Relaxed structures from a DFT study of P on O's site in HfO2 (P21/c)

They can include metastable forms and reference structures, such as a clean host or a free molecule. Learned potentials proposed many of the starting structures, and made any amorphous part.

A periodic cell (Hf24O47P, charge -1), relaxed in r2SCAN:
72
Lattice="5.9776 -5.1817 -5.2301 5.9776 5.1817 -5.2301 3.3847 0 10.4407" pbc="T T T"
O 8.455 0.851 -7.014
Hf 10.193 -0.227 -6.762
Hf 7.33 2.416 -6.358
Hf 7.296 -2.792 -6.326
O 9.035 -1.764 -6.068
O 6.23 -1.182 -5.272
O 10.82 1.198 -5.269
O 11.352 -1.278 -5.117
O 6.215 3.967 -5.116
O 8.066 1.851 -4.472
O 8.05 -3.463 -4.436
Hf 9.754 -2.369 -4.168
Hf 9.783 2.847 -4.108
Hf 6.912 0.344 -3.869
Hf 11.942 0.159 -3.634
O 8.699 -0.754 -3.537
O 5.311 1.387 -2.787
O 5.226 -4.011 -2.735
O 10.433 1.361 -2.704
P 6.06 -1.419 -2.526
O 10.893 -1.34 -2.49
O 5.801 3.834 -2.502
O 7.699 0.987 -1.901
O 7.618 -4.388 -1.776
O 2.48 0.9 -1.844
O 12.697 0.816 -1.745
Hf 9.277 -0.225 -1.552
Hf 4.188 -0.205 -1.51
Hf 14.445 -0.214 -1.534
Hf 6.443 2.365 -1.125
Hf 6.489 -3.032 -0.893
O 8.226 -1.784 -0.754
O 3.039 -1.681 -0.801
O 8.155 3.47 -0.795
O 9.948 1.23 -0.132
O 4.881 1.26 -0.136
O 10.512 -1.261 0.106
O 5.326 -1.258 0.23
O 7.187 1.696 0.773
O 12.235 1.726 0.81
O 7.21 -3.496 0.975
Hf 8.933 -2.364 1.107
Hf 8.883 2.799 1.069
Hf 0.877 0.231 1.542
Hf 5.998 0.225 1.521
Hf 11.107 0.2 1.502
O 2.618 -0.852 1.827
O 7.735 -0.85 1.785
O 12.815 -0.889 1.795
O 7.702 4.278 1.828
O 9.533 -3.852 2.505
O 4.428 1.344 2.491
O 9.55 1.334 2.462
O 10.047 -1.342 2.668
O 10.029 3.857 2.709
O 4.926 -1.323 2.773
O 6.742 0.878 3.411
Hf 3.379 -0.236 3.716
Hf 8.467 -0.2 3.654
Hf 5.546 -2.825 4.14
Hf 5.569 2.377 4.143
O 7.272 -1.728 4.358
O 7.296 3.452 4.4
O 9.123 1.326 5.034
O 9.115 -3.903 5.095
O 4.009 1.243 5.117
O 4.478 -1.277 5.346
O 6.319 1.724 6.011
Hf 7.999 -2.405 6.221
Hf 8.03 2.828 6.295
Hf 5.15 0.217 6.743
O 6.81 -0.88 6.989

A periodic cell (Hf24O47P, charge +1), relaxed in r2SCAN:
72
Lattice="5.9776 -5.1817 -5.2301 5.9776 5.1817 -5.2301 3.3847 0 10.4407" pbc="T T T"
O 8.44 0.903 -7.023
Hf 10.179 -0.175 -6.74
Hf 7.318 -2.787 -6.351
Hf 7.307 2.439 -6.35
O 8.986 -1.663 -5.985
O 6.187 -1.066 -5.318
O 10.814 1.201 -5.206
O 11.348 -1.286 -5.103
O 6.196 4.032 -5.093
O 8.204 -3.632 -4.585
O 8.068 1.749 -4.461
Hf 9.805 -2.455 -4.213
Hf 9.744 2.859 -4.116
Hf 6.759 0.421 -3.853
Hf 6.851 -4.836 -3.626
Hf 11.936 0.164 -3.619
O 8.213 -1.141 -3.358
P 6.757 -1.992 -2.967
O 5.281 1.345 -2.767
O 10.343 1.331 -2.688
O 5.145 -3.813 -2.617
O 10.723 -1.312 -2.539
O 5.755 3.868 -2.49
O 2.561 0.922 -1.868
O 7.585 0.878 -1.892
O 12.679 0.828 -1.761
O 7.556 -4.463 -1.654
Hf 4.178 -0.175 -1.521
Hf 9.271 -0.191 -1.451
Hf 14.45 -0.198 -1.534
Hf 6.465 2.408 -1.111
Hf 6.476 -2.949 -0.798
O 3.034 -1.661 -0.787
O 8.204 3.409 -0.815
O 8.177 -1.712 -0.671
O 9.94 1.245 -0.102
O 4.892 1.269 -0.142
O 5.357 -1.265 0.074
O 10.508 -1.237 0.097
O 7.183 1.713 0.775
O 12.267 1.737 0.767
O 7.241 -3.514 0.996
Hf 8.963 -2.362 1.127
Hf 8.887 2.818 1.083
Hf 6.02 0.218 1.512
Hf 11.117 0.24 1.518
O 2.567 -0.861 1.842
O 7.73 -0.847 1.787
O 12.805 -0.846 1.825
O 7.687 4.267 1.845
O 9.61 -3.869 2.495
O 4.425 1.324 2.482
O 9.539 1.36 2.476
O 4.923 -1.339 2.694
O 10.052 -1.333 2.662
O 10.059 3.878 2.705
O 6.725 0.908 3.387
Hf 8.454 -0.153 3.62
Hf 3.361 -0.226 3.708
Hf 5.53 -2.817 4.117
Hf 5.553 2.398 4.133
O 7.251 -1.706 4.326
O 7.261 3.503 4.415
O 9.13 -3.852 5.066
O 4.016 1.262 5.11
O 9.082 1.408 5.051
O 4.509 -1.256 5.335
O 6.321 1.737 5.995
Hf 8.017 -2.373 6.124
Hf 8.007 2.896 6.288
Hf 5.184 0.222 6.716
O 6.993 -0.852 7.041

A periodic cell (Hf24O47P, charge +3), relaxed in r2SCAN:
72
Lattice="5.9776 -5.1817 -5.2301 5.9776 5.1817 -5.2301 3.3847 0 10.4407" pbc="T T T"
O 8.463 0.795 -7.023
Hf 10.174 -0.254 -6.758
Hf 7.278 -2.756 -6.364
Hf 7.31 2.354 -6.369
O 9.051 -1.754 -6.044
O 10.854 1.194 -5.32
O 6.275 -1.301 -5.107
O 11.373 -1.278 -5.117
O 6.262 3.946 -5.144
O 8.205 -3.646 -4.569
O 8.06 1.758 -4.425
Hf 9.86 -2.338 -4.112
Hf 9.846 2.652 -4.114
Hf 7.008 0.228 -3.825
Hf 12.041 0.146 -3.686
O 8.581 -0.943 -3.423
O 5.3 1.27 -2.847
O 5.383 -3.653 -2.705
O 10.433 1.253 -2.719
O 10.918 -1.349 -2.504
P 4.758 -0.294 -2.47
O 5.812 3.818 -2.522
O 7.585 0.818 -1.867
O 7.627 -4.346 -1.83
O 2.371 0.823 -1.83
O 12.752 0.824 -1.806
Hf 14.48 -0.238 -1.574
Hf 9.334 -0.235 -1.516
Hf 6.512 2.357 -1.072
Hf 6.458 -2.853 -0.974
O 8.212 3.428 -0.89
O 3.068 -1.869 -0.849
O 8.111 -1.719 -0.817
Hf 3.414 0.019 -0.353
O 10 1.234 -0.143
O 4.932 1.32 -0.029
O 10.465 -1.276 0.082
O 5.336 -1.294 0.206
O 7.2 -3.5 0.794
O 7.246 1.699 0.775
O 12.272 1.766 0.806
Hf 8.957 2.782 1.049
Hf 8.922 -2.376 1.066
Hf 6.091 0.193 1.542
Hf 11.13 0.194 1.493
O 2.72 -0.787 1.589
Hf 0.828 0.206 1.586
O 12.912 -0.807 1.743
O 7.775 -0.872 1.781
O 7.776 4.283 1.777
O 9.527 -3.839 2.464
O 4.464 1.317 2.502
O 9.57 1.32 2.453
O 4.906 -1.392 2.735
O 10.075 -1.334 2.685
O 10.092 3.842 2.672
O 6.764 0.829 3.433
Hf 3.404 -0.21 3.679
Hf 8.494 -0.211 3.668
Hf 5.581 -2.836 4.101
Hf 5.591 2.361 4.127
O 7.347 -1.792 4.313
O 7.327 3.426 4.371
O 9.154 -3.933 5.114
O 4.003 1.239 5.096
O 9.154 1.242 5.053
O 4.539 -1.252 5.314
O 6.298 1.762 6.043
Hf 8.035 -2.474 6.145
Hf 8.034 2.828 6.223
Hf 5.091 0.236 6.696
O 7.035 -0.733 6.842

A periodic cell (Hf24O47P, atomic moments summing to 0.7 μB), relaxed in r2SCAN:
72
Lattice="5.9776 -5.1817 -5.2301 5.9776 5.1817 -5.2301 3.3847 0 10.4407" pbc="T T T"
O 8.449 0.856 -7.011
Hf 10.176 -0.225 -6.76
Hf 7.322 2.432 -6.368
Hf 7.284 -2.792 -6.316
O 9.028 -1.757 -6.073
O 10.817 1.186 -5.259
O 6.202 -1.195 -5.212
O 11.353 -1.281 -5.125
O 6.222 3.968 -5.126
O 8.065 1.882 -4.459
O 8.031 -3.438 -4.42
Hf 9.758 -2.372 -4.167
Hf 6.939 0.36 -3.9
O 8.713 -0.737 -3.551
Hf 11.934 0.141 -3.623
O 5.325 1.38 -2.79
O 5.26 -3.902 -2.714
O 10.41 1.355 -2.703
P 6.161 -1.408 -2.463
O 10.887 -1.351 -2.484
O 5.787 3.858 -2.511
O 7.624 0.885 -1.877
O 7.616 -4.428 -1.768
O 2.469 0.891 -1.826
O 12.684 0.804 -1.741
Hf 4.163 -0.182 -1.5
Hf 9.287 -0.235 -1.543
Hf 14.438 -0.215 -1.54
Hf 6.433 2.374 -1.127
Hf 6.511 -3.083 -0.87
O 8.207 -1.793 -0.758
O 3.06 -1.695 -0.822
O 8.175 3.427 -0.84
O 9.95 1.22 -0.134
O 4.863 1.271 -0.137
O 10.496 -1.269 0.113
O 5.349 -1.238 0.19
O 7.179 1.704 0.766
O 12.236 1.734 0.806
O 7.21 -3.508 0.996
Hf 8.926 -2.367 1.119
Hf 3.824 -2.328 1.105
Hf 8.881 2.795 1.06
Hf 0.884 0.228 1.532
Hf 6.007 0.23 1.518
Hf 11.097 0.197 1.506
O 12.83 -0.855 1.785
O 2.638 -0.829 1.793
O 7.739 -0.847 1.787
O 7.704 4.275 1.816
O 9.539 -3.847 2.507
O 4.43 1.339 2.493
O 9.545 1.341 2.46
O 4.939 -1.335 2.748
O 10.046 -1.332 2.695
O 10.037 3.864 2.696
O 6.737 0.87 3.42
Hf 3.395 -0.243 3.702
Hf 8.459 -0.191 3.658
Hf 5.532 -2.832 4.123
Hf 5.568 2.371 4.15
O 7.274 -1.744 4.353
O 7.297 3.446 4.398
O 9.129 1.328 5.026
O 9.098 -3.906 5.1
O 4.007 1.233 5.12
O 4.489 -1.279 5.336
O 6.316 1.731 6.028
Hf 7.956 -2.401 6.205
Hf 8.027 2.833 6.288
Hf 5.142 0.217 6.739
O 6.853 -0.861 6.994

A periodic cell (Hf24O47P, charge +2, atomic moments summing to 0.7 μB), relaxed in r2SCAN:
72
Lattice="5.9776 -5.1817 -5.2301 5.9776 5.1817 -5.2301 3.3847 0 10.4407" pbc="T T T"
O 8.461 0.831 -7.051
Hf 10.171 -0.226 -6.759
Hf 7.286 -2.751 -6.363
Hf 7.287 2.339 -6.353
O 9.038 -1.729 -6.036
O 10.848 1.226 -5.337
O 6.259 -1.308 -5.092
O 11.354 -1.255 -5.114
O 6.254 3.931 -5.129
O 8.219 -3.636 -4.583
O 8.07 1.723 -4.428
Hf 9.838 -2.308 -4.109
Hf 9.829 2.658 -4.111
Hf 6.915 0.279 -3.76
Hf 12.037 0.156 -3.695
O 8.537 -0.943 -3.401
O 5.503 1.571 -2.849
O 5.373 -3.747 -2.735
O 10.436 1.253 -2.726
O 10.917 -1.345 -2.504
O 5.824 3.97 -2.478
P 4.799 -0.694 -2.377
O 7.661 -4.296 -1.856
O 2.402 0.838 -1.839
O 7.612 0.816 -1.818
O 12.764 0.833 -1.827
Hf 9.318 -0.242 -1.52
Hf 6.477 2.377 -1.131
Hf 6.437 -2.852 -1.022
O 8.213 3.443 -0.912
O 3.02 -1.853 -0.803
O 8.101 -1.727 -0.812
Hf 3.445 0.042 -0.369
O 9.994 1.232 -0.147
O 4.934 1.346 -0.032
O 10.457 -1.289 0.087
O 5.333 -1.277 0.229
O 7.186 -3.496 0.775
O 7.243 1.71 0.764
O 12.276 1.714 0.775
Hf 8.947 2.781 1.034
Hf 8.907 -2.389 1.06
Hf 6.101 0.218 1.533
Hf 11.109 0.191 1.494
O 2.739 -0.768 1.579
Hf 0.842 0.201 1.576
O 7.77 -0.878 1.782
O 12.871 -0.836 1.767
O 7.778 4.294 1.758
O 9.552 1.316 2.448
O 9.543 -3.846 2.452
O 4.47 1.33 2.498
O 4.901 -1.391 2.742
O 10.062 -1.335 2.695
O 10.087 3.833 2.681
O 6.76 0.824 3.431
Hf 8.503 4.932 3.646
Hf 3.412 -0.203 3.678
Hf 8.483 -0.228 3.683
Hf 5.575 -2.842 4.094
Hf 5.601 2.364 4.128
O 7.336 -1.802 4.312
O 7.326 3.43 4.349
O 9.137 1.226 5.047
O 9.176 -3.952 5.091
O 4.015 1.231 5.098
O 4.549 -1.26 5.322
O 6.321 1.736 6.031
Hf 8.037 -2.522 6.144
Hf 8.044 2.839 6.262
Hf 5.131 0.226 6.705
O 7.023 -0.835 6.866

A periodic cell (Hf24O47P, charge +5), relaxed in r2SCAN:
72
Lattice="5.9776 -5.1817 -5.2301 5.9776 5.1817 -5.2301 3.3847 0 10.4407" pbc="T T T"
O 8.445 0.891 -7.031
Hf 10.126 -0.196 -6.744
O 8.988 -1.722 -5.946
O 10.819 1.239 -5.295
O 11.399 -1.231 -5.146
O 6.165 3.88 -5.132
O 6.374 -1.426 -4.505
O 8.065 1.839 -4.442
O 7.983 -3.284 -4.176
Hf 10.028 -2.381 -4.207
Hf 11.986 0.221 -3.657
Hf 6.861 0.562 -3.735
O 8.471 -0.987 -3.389
P 7.317 -2.108 -3.338
O 5.266 -3.758 -2.703
O 5.292 1.349 -2.722
O 10.362 1.336 -2.72
O 10.846 -1.297 -2.526
O 5.746 3.869 -2.517
O 7.57 -4.417 -1.778
O 7.587 0.838 -1.839
O 12.727 0.892 -1.803
O 2.45 0.893 -1.749
Hf 14.424 -0.231 -1.562
Hf 4.083 -0.138 -1.484
Hf 9.347 -0.184 -1.433
Hf 6.494 2.421 -1.098
Hf 6.484 -2.936 -0.955
O 8.216 3.432 -0.883
O 8.183 -1.752 -0.804
O 3.016 -1.693 -0.826
O 5.394 -1.235 -0.095
O 4.849 1.296 -0.12
O 9.934 1.258 -0.124
O 10.46 -1.266 0.147
O 12.155 1.679 0.746
O 7.15 1.767 0.774
O 7.194 -3.469 0.859
Hf 3.833 -2.333 1.028
Hf 8.892 2.827 1.048
Hf 8.903 -2.385 1.097
Hf 6.009 0.214 1.444
Hf 0.815 0.046 1.574
Hf 11.036 0.192 1.554
O 2.635 -0.781 1.709
O 7.73 -0.822 1.727
O 12.774 -0.878 1.835
O 7.719 4.312 1.807
O 9.591 -3.85 2.462
O 4.423 1.356 2.464
O 9.502 1.366 2.473
O 4.953 -1.33 2.615
O 10.063 3.871 2.675
O 9.976 -1.306 2.842
O 6.67 0.895 3.344
Hf 8.328 -0.107 3.586
Hf 3.38 -0.198 3.652
Hf 10.646 -2.803 4.045
Hf 5.509 -2.803 4.057
Hf 5.521 2.39 4.131
Hf 10.664 2.422 4.067
O 7.386 -1.732 4.405
O 7.242 3.466 4.41
O 9.195 -3.925 5.11
O 3.987 1.243 5.1
O 9.127 1.183 5.071
O 4.547 -1.254 5.286
O 6.307 1.665 5.998
Hf 7.813 -2.553 6.225
Hf 7.923 2.835 6.278
Hf 5.122 0.187 6.696
O 7.077 -0.892 7.104

A periodic cell (Hf24O47P, charge +4, atomic moments summing to 0.7 μB), relaxed in r2SCAN:
72
Lattice="5.9776 -5.1817 -5.2301 5.9776 5.1817 -5.2301 3.3847 0 10.4407" pbc="T T T"
O 8.466 0.812 -7.031
Hf 10.16 -0.247 -6.751
Hf 7.293 -2.755 -6.356
Hf 7.312 2.369 -6.381
O 9.04 -1.738 -6.025
O 10.859 1.194 -5.317
O 6.261 -1.31 -5.061
O 11.374 -1.281 -5.112
O 6.26 3.949 -5.147
O 8.196 -3.653 -4.56
O 8.091 1.758 -4.453
Hf 9.868 -2.33 -4.107
Hf 9.87 2.648 -4.113
Hf 7.056 0.257 -3.844
Hf 12.039 0.143 -3.676
O 8.579 -0.946 -3.418
O 5.232 1.256 -2.864
O 5.391 -3.615 -2.709
O 10.428 1.251 -2.714
O 10.908 -1.347 -2.496
P 4.697 -0.233 -2.52
O 5.8 3.817 -2.522
O 7.552 0.825 -1.893
O 7.623 -4.354 -1.82
O 2.454 0.83 -1.834
O 12.754 0.83 -1.806
Hf 9.324 -0.233 -1.508
Hf 6.518 2.379 -1.055
Hf 6.472 -2.867 -0.954
O 3.074 -1.833 -0.864
O 8.216 3.429 -0.887
O 8.098 -1.708 -0.805
Hf 3.388 0.025 -0.272
O 9.978 1.234 -0.144
O 4.921 1.312 -0.058
O 10.455 -1.278 0.09
O 5.322 -1.278 0.203
O 7.203 -3.499 0.811
O 7.238 1.71 0.779
O 12.241 1.755 0.794
Hf 8.921 -2.369 1.081
Hf 8.962 2.784 1.053
Hf 6.103 0.195 1.545
Hf 11.108 0.189 1.5
O 2.704 -0.797 1.594
Hf 0.814 0.198 1.608
O 12.907 -0.794 1.744
O 7.783 -0.862 1.79
O 7.778 4.286 1.776
O 9.557 -3.837 2.477
O 4.46 1.314 2.489
O 9.562 1.327 2.462
O 4.901 -1.391 2.728
O 10.073 -1.328 2.712
O 10.104 3.853 2.666
O 6.757 0.829 3.44
Hf 8.499 4.94 3.646
Hf 3.409 -0.21 3.683
Hf 8.487 -0.203 3.686
Hf 5.559 -2.838 4.089
Hf 5.582 2.361 4.126
O 7.335 -1.796 4.306
O 7.318 3.432 4.363
O 9.156 -3.946 5.107
O 3.994 1.242 5.098
O 9.17 1.25 5.063
O 4.541 -1.246 5.311
O 6.292 1.762 6.039
Hf 8.011 -2.546 6.088
Hf 8.013 2.851 6.202
Hf 5.075 0.247 6.688
O 7.058 -0.732 6.821

A periodic cell (Hf24O47P, charge -1), relaxed in r2SCAN:
72
Lattice="5.9776 -5.1817 -5.2301 5.9776 5.1817 -5.2301 3.3847 0 10.4407" pbc="T T T"
O 8.497 0.861 -7.033
Hf 10.285 -0.188 -6.774
Hf 7.295 -2.782 -6.307
Hf 7.334 2.377 -6.327
O 9.011 -1.708 -6.051
O 10.704 1.343 -5.324
O 11.272 -1.282 -5.121
O 6.22 -1.247 -5.124
O 6.232 3.93 -5.142
O 8.013 -3.444 -4.384
O 7.994 1.78 -4.377
Hf 9.754 -2.364 -4.156
Hf 9.752 2.801 -4.115
Hf 12.06 0.246 -3.83
Hf 6.862 0.213 -3.708
O 8.584 -0.855 -3.441
O 5.244 -3.794 -2.789
O 5.288 1.301 -2.755
O 10.397 1.298 -2.732
O 5.722 3.719 -2.604
O 10.901 -1.355 -2.531
O 5.756 -1.295 -2.527
O 7.556 0.778 -1.777
O 12.716 0.775 -1.825
O 2.475 0.885 -1.803
Hf 9.351 -0.225 -1.552
Hf 14.467 -0.224 -1.567
Hf 4.191 -0.157 -1.543
P 7.26 -4.773 -1.178
Hf 6.503 2.397 -1.12
Hf 6.305 -2.612 -1.026
O 8.428 3.13 -0.948
O 3.052 -1.712 -0.823
O 8.148 -1.749 -0.831
O 10.037 1.191 -0.11
O 4.884 1.298 -0.141
O 10.475 -1.28 0.087
O 5.295 -1.159 0.119
O 12.297 1.728 0.772
O 7.158 1.811 0.824
Hf 8.948 2.773 1.04
O 6.995 -3.141 1.075
Hf 8.857 -2.367 1.078
Hf 0.892 0.177 1.526
Hf 11.146 0.196 1.514
Hf 6.03 0.26 1.504
O 7.812 -0.716 1.726
O 7.795 4.337 1.719
O 12.856 -0.853 1.758
O 2.67 -0.792 1.783
O 9.533 -3.842 2.467
O 4.443 1.313 2.496
O 9.575 1.344 2.483
O 5.02 -1.397 2.672
O 10.035 -1.342 2.705
O 10.071 3.846 2.698
O 6.729 0.845 3.429
Hf 3.536 -0.283 3.717
Hf 8.472 -0.2 3.667
Hf 5.611 -2.879 4.082
Hf 5.572 2.397 4.127
O 7.327 -1.762 4.331
O 7.319 3.428 4.361
O 9.107 -3.926 5.066
O 4.047 1.251 5.112
O 9.123 1.252 5.075
O 4.573 -1.264 5.324
O 6.314 1.738 6.029
Hf 8.02 -2.366 6.269
Hf 8.038 2.785 6.269
Hf 5.136 0.229 6.733
O 6.854 -0.845 6.994

A periodic cell (Hf24O47P, charge +1), relaxed in r2SCAN:
72
Lattice="5.9776 -5.1817 -5.2301 5.9776 5.1817 -5.2301 3.3847 0 10.4407" pbc="T T T"
O 8.508 0.907 -7.04
Hf 10.217 -0.204 -6.718
Hf 7.275 -2.775 -6.326
Hf 7.312 2.391 -6.338
O 8.98 -1.711 -6.047
O 10.717 1.343 -5.314
O 11.216 -1.347 -5.115
O 6.214 -1.24 -5.14
O 6.228 3.946 -5.142
O 7.978 -3.445 -4.373
O 7.98 1.809 -4.383
Hf 9.711 -2.4 -4.143
Hf 9.714 2.82 -4.112
Hf 11.929 0.112 -3.75
Hf 6.859 0.235 -3.727
O 8.587 -0.83 -3.473
O 5.395 -3.793 -2.748
O 10.379 1.305 -2.738
O 5.291 1.383 -2.737
O 5.732 -1.251 -2.556
O 10.885 -1.355 -2.524
O 5.847 3.898 -2.489
O 12.755 0.884 -1.928
O 7.55 0.786 -1.801
O 2.466 0.899 -1.813
Hf 9.312 -0.209 -1.563
Hf 14.45 -0.214 -1.6
Hf 4.167 -0.15 -1.543
Hf 6.265 -2.61 -1.123
Hf 6.466 2.362 -1.112
O 8.309 3.253 -0.954
O 8.157 -1.781 -0.905
O 3.022 -1.664 -0.773
P 7.396 -4.732 -0.587
O 4.855 1.248 -0.121
O 10.023 1.222 -0.128
O 10.486 -1.252 0.083
O 5.331 -1.226 0.095
O 7.243 -3.467 0.672
O 7.191 1.72 0.771
O 12.339 1.695 0.751
Hf 8.979 -2.326 1.035
Hf 8.924 2.775 1.037
Hf 0.837 0.178 1.439
Hf 6.031 0.235 1.482
Hf 11.158 0.224 1.512
O 7.746 -0.88 1.738
O 12.884 -0.847 1.82
O 7.691 4.205 1.823
O 2.605 -0.737 1.895
O 9.535 -3.824 2.43
O 4.448 1.302 2.491
O 9.573 1.335 2.46
O 5.017 -1.409 2.659
O 10.054 -1.32 2.69
O 10.049 3.861 2.688
O 6.764 0.873 3.376
Hf 3.607 -0.266 3.721
Hf 8.476 -0.206 3.66
Hf 5.606 -2.872 4.092
Hf 5.629 2.398 4.113
O 7.302 -1.719 4.374
O 7.299 3.504 4.429
O 9.097 -3.925 5.054
O 4.119 1.275 5.085
O 9.119 1.271 5.063
O 4.556 -1.269 5.32
O 6.355 1.74 6.021
Hf 8.026 -2.345 6.255
Hf 8.039 2.823 6.299
Hf 5.155 0.235 6.729
O 6.837 -0.866 7.012

A periodic cell (Hf24O47P, charge +3), relaxed in r2SCAN:
72
Lattice="5.9776 -5.1817 -5.2301 5.9776 5.1817 -5.2301 3.3847 0 10.4407" pbc="T T T"
O 8.487 0.89 -7.049
Hf 10.116 -0.189 -6.693
Hf 7.276 -2.773 -6.35
Hf 7.291 2.378 -6.312
O 8.987 -1.704 -6.031
O 10.74 1.303 -5.332
O 6.229 -1.25 -5.11
O 11.244 -1.346 -5.084
O 6.191 3.903 -5.098
O 8.044 -3.456 -4.424
O 8.002 1.762 -4.413
Hf 9.711 -2.337 -4.123
Hf 9.743 2.775 -4.14
Hf 11.99 0.216 -3.777
Hf 6.854 0.239 -3.704
O 8.567 -0.819 -3.44
O 5.574 -3.802 -2.684
O 10.392 1.33 -2.724
O 5.3 1.508 -2.729
O 10.878 -1.321 -2.526
O 5.742 -1.237 -2.492
O 6.137 4.127 -2.2
O 12.717 0.826 -1.861
O 2.466 0.898 -1.846
O 7.604 0.882 -1.784
Hf 14.43 -0.195 -1.594
Hf 4.13 -0.207 -1.546
Hf 9.346 -0.195 -1.548
P 7.124 5.012 -1.139
Hf 6.347 -2.635 -1.006
Hf 6.35 2.242 -1.035
O 8.192 -1.826 -0.921
O 3.011 -1.697 -0.801
O 8.081 3.69 -0.806
O 4.859 1.207 -0.118
O 9.99 1.276 -0.115
O 5.342 -1.25 0.088
O 10.489 -1.246 0.081
O 7.226 1.746 0.764
O 12.357 1.681 0.782
O 7.115 -3.315 0.856
Hf 8.909 -2.381 1.051
Hf 8.967 2.791 1.128
Hf 0.932 0.209 1.348
Hf 6.085 0.218 1.485
Hf 11.152 0.205 1.499
O 7.797 -0.808 1.728
O 7.75 4.328 1.733
O 13.013 -0.856 1.834
O 2.682 -0.806 1.804
O 9.527 -3.842 2.444
O 4.452 1.336 2.465
O 9.586 1.34 2.481
O 5.045 -1.38 2.665
O 10.067 -1.324 2.693
O 10.041 3.851 2.703
O 6.723 0.845 3.391
Hf 3.677 -0.215 3.589
Hf 8.468 -0.223 3.669
Hf 5.634 -2.862 4.123
Hf 5.551 2.413 4.074
O 7.286 3.439 4.327
O 7.331 -1.747 4.391
O 9.122 -3.929 5.058
O 3.979 1.236 5.052
O 9.094 1.243 5.078
O 4.5 -1.288 5.282
O 6.253 1.733 5.972
Hf 7.939 2.736 6.165
Hf 8.064 -2.352 6.292
Hf 5.115 0.21 6.719
O 6.845 -0.855 6.988

A periodic cell (Hf24O47P, atomic moments summing to 0.7 μB), relaxed in r2SCAN:
72
Lattice="5.9776 -5.1817 -5.2301 5.9776 5.1817 -5.2301 3.3847 0 10.4407" pbc="T T T"
O 8.478 0.866 -7.032
Hf 10.219 -0.196 -6.748
Hf 7.279 -2.777 -6.311
Hf 7.315 2.379 -6.326
O 9 -1.716 -6.044
O 10.693 1.331 -5.332
O 11.266 -1.288 -5.128
O 6.215 -1.249 -5.12
O 6.231 3.937 -5.127
O 8.007 -3.439 -4.367
O 7.981 1.784 -4.372
Hf 9.752 -2.372 -4.147
Hf 9.731 2.795 -4.112
Hf 12.038 0.219 -3.811
Hf 6.858 0.213 -3.709
O 8.587 -0.846 -3.455
O 5.307 -3.795 -2.759
O 5.291 1.349 -2.737
O 10.391 1.29 -2.732
O 10.903 -1.361 -2.533
O 5.736 -1.276 -2.528
O 5.799 3.823 -2.528
O 7.552 0.758 -1.772
O 12.725 0.788 -1.842
O 2.461 0.887 -1.8
Hf 9.34 -0.237 -1.558
Hf 14.462 -0.226 -1.574
Hf 4.17 -0.157 -1.538
Hf 6.481 2.356 -1.113
P 7.327 -4.807 -1.027
Hf 6.261 -2.613 -1.045
O 8.373 3.176 -0.957
O 8.148 -1.811 -0.881
O 3.036 -1.706 -0.808
O 10.024 1.198 -0.118
O 4.868 1.279 -0.128
O 10.464 -1.28 0.085
O 5.296 -1.181 0.106
O 12.309 1.705 0.775
O 7.161 1.786 0.812
O 7.018 -3.188 0.993
Hf 8.938 2.771 1.04
Hf 8.866 -2.37 1.066
Hf 0.884 0.191 1.488
Hf 6.034 0.247 1.498
Hf 11.13 0.195 1.512
O 7.801 -0.746 1.722
O 7.77 4.301 1.746
O 12.865 -0.855 1.787
O 2.655 -0.785 1.815
O 9.524 -3.84 2.46
O 4.442 1.303 2.499
O 9.566 1.34 2.478
O 5.034 -1.418 2.66
O 10.036 -1.339 2.706
O 10.063 3.847 2.699
O 6.727 0.841 3.423
Hf 3.608 -0.296 3.708
Hf 8.467 -0.204 3.67
Hf 5.615 -2.894 4.09
Hf 5.588 2.398 4.129
O 7.324 -1.763 4.346
O 7.321 3.438 4.386
O 9.112 -3.932 5.073
O 4.056 1.243 5.104
O 9.114 1.256 5.079
O 4.573 -1.278 5.322
O 6.323 1.744 6.035
Hf 8.016 -2.363 6.273
Hf 8.039 2.804 6.29
Hf 5.138 0.232 6.736
O 6.847 -0.848 7

A periodic cell (Hf24O47P, charge +2, atomic moments summing to 0.6 μB), relaxed in r2SCAN:
72
Lattice="5.9776 -5.1817 -5.2301 5.9776 5.1817 -5.2301 3.3847 0 10.4407" pbc="T T T"
O 8.499 0.888 -7.042
Hf 10.185 -0.219 -6.741
Hf 7.275 -2.785 -6.327
Hf 7.309 2.376 -6.329
O 8.981 -1.725 -6.049
O 10.757 1.299 -5.334
O 6.217 -1.252 -5.117
O 11.218 -1.337 -5.118
O 6.241 3.935 -5.15
O 7.998 -3.463 -4.366
O 7.994 1.788 -4.391
Hf 9.7 -2.36 -4.141
Hf 9.733 2.8 -4.134
Hf 11.953 0.185 -3.75
Hf 6.853 0.231 -3.721
O 8.577 -0.819 -3.454
O 5.495 -3.833 -2.69
O 5.261 1.347 -2.742
O 10.378 1.331 -2.731
O 5.747 -1.286 -2.516
O 10.885 -1.32 -2.524
O 5.818 3.849 -2.511
O 12.732 0.844 -1.872
O 2.457 0.878 -1.819
O 7.582 0.873 -1.799
Hf 4.152 -0.197 -1.555
Hf 9.322 -0.196 -1.557
Hf 14.461 -0.199 -1.593
Hf 6.321 2.303 -1.121
Hf 6.316 -2.642 -1.041
O 8.178 -1.826 -0.931
O 8.046 3.602 -0.884
O 3.027 -1.698 -0.783
P 7.449 -5.176 -0.668
O 4.841 1.228 -0.13
O 9.973 1.291 -0.138
O 5.351 -1.235 0.074
O 10.469 -1.221 0.076
O 7.209 1.759 0.736
O 7.134 -3.33 0.821
O 12.324 1.702 0.771
Hf 8.924 -2.363 1.042
Hf 8.957 2.777 1.097
Hf 0.874 0.149 1.429
Hf 6.091 0.249 1.458
Hf 11.139 0.212 1.509
O 7.794 -0.805 1.72
O 12.875 -0.843 1.794
O 7.722 4.266 1.78
O 2.658 -0.765 1.871
O 9.532 -3.842 2.433
O 4.482 1.349 2.461
O 9.565 1.343 2.477
O 5.05 -1.391 2.645
O 10.046 -1.332 2.703
O 10.05 3.846 2.679
O 6.739 0.862 3.384
Hf 3.727 -0.166 3.618
Hf 8.473 -0.212 3.675
Hf 5.625 -2.862 4.106
Hf 5.63 2.446 4.113
O 7.317 -1.732 4.386
O 7.329 3.481 4.399
O 9.101 -3.933 5.075
O 4.106 1.295 5.071
O 9.118 1.26 5.076
O 4.495 -1.257 5.278
O 6.34 1.753 6.018
Hf 8.049 -2.369 6.282
Hf 8.034 2.813 6.283
Hf 5.158 0.24 6.72
O 6.839 -0.878 6.998
